Monoclinic K2Ti4Cr2O13 from first principles

The starting structure is that of K2Ti6O13 (C2/m), with the Ti on one of its sites replaced by Cr.

VASP relaxed the atoms and the lattice in PBE+U, with PBE PAW potentials (O, K_sv, Ti_pv, Cr_pv), a 520 eV cutoff, Gaussian smearing of 0.05 eV, U = 3.7 eV on Cr d and 6×6×3 k-points along the computed cell's own vectors. r2SCAN was run once at that geometry, with no U, from the same starting spins. Its potential for Cr has the 3p shell in the core. The spins are collinear and spin–orbit coupling is left out, so no moment has an orbital part. An atom's moment is the part within a sphere round it, so the atoms' moments needn't add up to the cell's. In a test, such moments on V to Ni lay typically 0.2 to 0.4 μB from measured ordered moments. In a test, a search of spin orders like the one below ended with antiparallel spins for three in four known antiferromagnets, and with parallel ones for seven in eight ferromagnets.

Computing times, on virtual CPUs of a shared Intel Xeon server
Method | k-points | Work | Runs | Total CPU time
PBE+U (VASP) | 6×6×3 | 1 cell of 21 atoms, relaxed | 8 | 8.4 h
r2SCAN (VASP) | 6×6×3 | 1 cell of 21 atoms, fixed geometry | 1 | 79 min
A total includes any relaxation, mostly from another method's geometry, and further runs for band edges, spin states, other properties or references, whose cells and meshes can differ.

In a metal, r2SCAN tends to overstate moments. The PBE+U formation energy is against the pure elements, each relaxed by the same method but with no U on Cr. It includes the fitted corrections of Wang et al. (2021) that the Materials Project uses: −0.687 eV for each O and −1.999 eV for each Cr. In a test on known compounds, such values lay typically 0.05 eV per atom from measured enthalpies, and over 0.18 in one case of ten. It doesn't show whether the crystal is stable against other compounds.

The crystal is monoclinic, C2/m (No. 12), with a = 15.652 Å, b = 3.831 Å, c = 9.158 Å, β = 100.5°. These and the sites are of the conventional cell, and the computed one has 21 atoms.

Element | Site | Position | Spin moment in PBE+U (μB) | Spin moment in r2SCAN (μB)
O | 4i | 0.8309, 0, 0.0797 | −0.04 | −0.02
O | 4i | 0.6374, 0, 0.1109 | −0.19 | −0.08
O | 4i | 0.1350, 0, 0.6189 | −0.01 | −0.01
O | 4i | 0.2976, 0, 0.5714 | −0.01 | 0.00
O | 2a | 0, 0, 0 | −0.32 | −0.30
O | 4i | 0.2351, 0, 0.2335 | −0.02 | −0.02
O | 4i | 0.0763, 0, 0.2912 | −0.03 | −0.01
K | 4i | 0.4550, 0, 0.2411 | 0.00 | 0.00
Ti | 4i | 0.7668, 0, 0.2186 | 0.04 | 0.04
Ti | 4i | 0.1703, 0, 0.4389 | 0.02 | 0.02
Cr | 4i | 0.1145, 0, 0.0986 | 2.43 | 2.20

Net spin moment of the 21-atom cell: PBE+U gives 4.00 μB, r2SCAN gives 4.00 μB
Formation energy: PBE+U gives −2.887 eV/atom
Volume: PBE+U gives 12.85 Å³ per atom

In PBE+U the state given has parallel spins, and no gap or one of under 0.1 eV. Its spins started with sizes of 0.6 μB on Ti and 4 μB on Cr. The crystal was first relaxed from a start with parallel spins, and one other pattern of signs was then tried at that geometry. The first state is the one given. The other had antiparallel spins that cancel, and lay 61 meV per atom of Cr above it. An order that wasn't tried may lie lower. The relaxation kept the symmetry of the atoms and their starting spins. Any distortions of under 0.02 Å were then averaged out.